Computed properties of Rh3VAs4 (Pm)

Rh3VAs4 was derived from Rh3MnAs4 (Pm) by replacing Mn by V.

How was it computed?
We optimised the atoms and lattice with plane-wave r2SCAN in our DFT code, keeping the symmetry. For comparison we relaxed it with the hybrid HSE06 (our DFT code) and PBEsol (our DFT code).

Computing times, on virtual CPUs of a shared AMD EPYC server
Method | k-points | One run
r2SCAN (our DFT code) | 7×11×6 | 4.2 min on 2 CPUs
PBEsol (our DFT code) | 7×11×6 | 1.9 min on 2 CPUs
r2SCAN+SOC (VASP) | 7×11×6 | not given
r2SCAN (our DFT code, second run) | 7×11×6 | 2.1 min on 2 CPUs
HSE06 (our DFT code) | 6×9×5 | 1.8 min on 12 CPUs
PBEsol+DMFT (w2dynamics) | 10×6×6 | not given
One run is the wall time to compute the 8-atom cell from scratch, at fixed geometry with those k-points, plus any analysis of its bands, orbitals and charges, which differs between methods. DMFT's k-points and times are for primitive cells, which can have fewer atoms, and one run covers its bands and all the iterations of its loop.

r2SCAN tends to overstate a metal's moments. HSE06 tends to make a metal's bands too wide and its moments too large, so a GGA is often nearer to measurement. The density of states is a broadened average over interpolated bands, and can be 20% or more from the value at the Fermi level itself. The spins were started parallel, and another order may lie lower.

Where are the atoms?
data_Rh3VAs4
_symmetry_space_group_name_H-M 'Pm'
_symmetry_Int_Tables_number 6
_cell_length_a 5.633
_cell_length_b 3.592
_cell_length_c 6.202
_cell_angle_alpha 90
_cell_angle_beta 90.78
_cell_angle_gamma 90
loop_
_atom_site_label
_atom_site_fract_x
_atom_site_fract_y
_atom_site_fract_z
V1 0.0007 0 0.9937
As1 0.8133 0 0.6174
As2 0.301 0 0.2819
As3 0.6976 0.5 0.1156
As4 0.206 0.5 0.777
Rh1 0.5051 0 0.9017
Rh2 0.5068 0.5 0.4898
Rh3 0.0047 0.5 0.3935

What does the calculation predict?
Property | Method and value
Formation energy (eV/atom) | r2SCAN gives −0.543, HSE06 gives −0.718, PBEsol gives −0.499
Spin moment per atom (μB) | r2SCAN gives 0.19, HSE06 gives 0.20, PBEsol gives 0.06
Volume per atom (Å³) | r2SCAN gives 15.68, HSE06 gives 15.44, PBEsol gives 15.16
Bulk modulus (GPa) | r2SCAN gives 152, PBEsol gives 173
Density of states at E_F (states/eV per atom) | r2SCAN gives 0.38, HSE06 gives 0.25, PBEsol gives 0.63

It has no band gap in r2SCAN, and the states at the Fermi level are mainly Rh d and V d. It has none in HSE06 either. Dynamical mean-field theory (PBEsol+DMFT in w2dynamics; U = 4.5 eV and J = 0.67 eV on Rh d; U = 4.9 eV and J = 0.64 eV on V d; a static U of 2 eV on As p) describes the paramagnet at 600 K. Such results depend on U and J, and some true Mott insulators stay metals. The paramagnet is a metal whose quasiparticles are damped, so its mass enhancement is rough. It has a mass enhancement of 1.8 and unscreened d moments of up to 1.1 μB.

What is known of its stability?
At 0 K, PBEsol finds no imaginary vibration at the zone centre.